Relaxed structures: Pb2CdS3

In Pb2CdS3, every Cd atom was replaced by Be or Zn. Each began in the structure of Pb2CdS3, and the atoms and the lattice relaxed within its symmetry.

Pb2CdS3 (Immm), relaxed in rVV10+SOC (our DFT code):
{"group": "Immm", "cell": {"a": 4.099, "b": 5.949, "c": 12.417}, "sites": [["Cd", "2c", 0, 0, 0.5], ["Pb", "4i", 0, 0, 0.1666], ["S", "2b", 0, 0.5, 0.5], ["S", "4j", 0, 0.5, 0.1484]]}

Pb2BeS3 (Immm), unstable to distortion according to a learned potential, relaxed in rVV10+SOC (our DFT code):
{"group": "Immm", "cell": {"a": 3.635, "b": 5.839, "c": 12.592}, "sites": [["Be", "2c", 0, 0, 0.5], ["Pb", "4i", 0, 0, 0.1683], ["S", "2b", 0, 0.5, 0.5], ["S", "4j", 0, 0.5, 0.1176]]}

Pb2ZnS3 (Immm), unstable to distortion according to a learned potential, relaxed in rVV10+SOC (our DFT code):
{"group": "Immm", "cell": {"a": 3.926, "b": 5.92, "c": 12.334}, "sites": [["Pb", "4i", 0, 0, 0.1674], ["S", "2b", 0, 0.5, 0.5], ["S", "4j", 0, 0.5, 0.1358], ["Zn", "2c", 0, 0, 0.5]]}

Pb2ZnS3 (Immm), held on the lattice of Pb2CdS3, relaxed in r2SCAN (our DFT code):
{"group": "Immm", "cell": {"a": 4.055, "b": 5.896, "c": 12.31}, "sites": [["Pb", "4i", 0, 0, 0.1649], ["S", "2b", 0, 0.5, 0.5], ["S", "4j", 0, 0.5, 0.1357], ["Zn", "2c", 0, 0, 0.5]]}

Pb2ZnS3 (Immm), held on the lattice of Pb2CdS3, relaxed in PBEsol (GPAW):
{"group": "Immm", "cell": {"a": 4.014, "b": 5.823, "c": 12.113}, "sites": [["Pb", "4i", 0, 0, 0.1665], ["S", "2b", 0, 0.5, 0.5], ["S", "4j", 0, 0.5, 0.1359], ["Zn", "2c", 0, 0, 0.5]]}

Pb2ZnS3 (Immm), held on the lattice of Pb2CdS3, relaxed in rVV10+SOC (our DFT code):
{"group": "Immm", "cell": {"a": 4.1, "b": 5.952, "c": 12.409}, "sites": [["Pb", "4i", 0, 0, 0.1659], ["S", "2b", 0, 0.5, 0.5], ["S", "4j", 0, 0.5, 0.1367], ["Zn", "2c", 0, 0, 0.5]]}
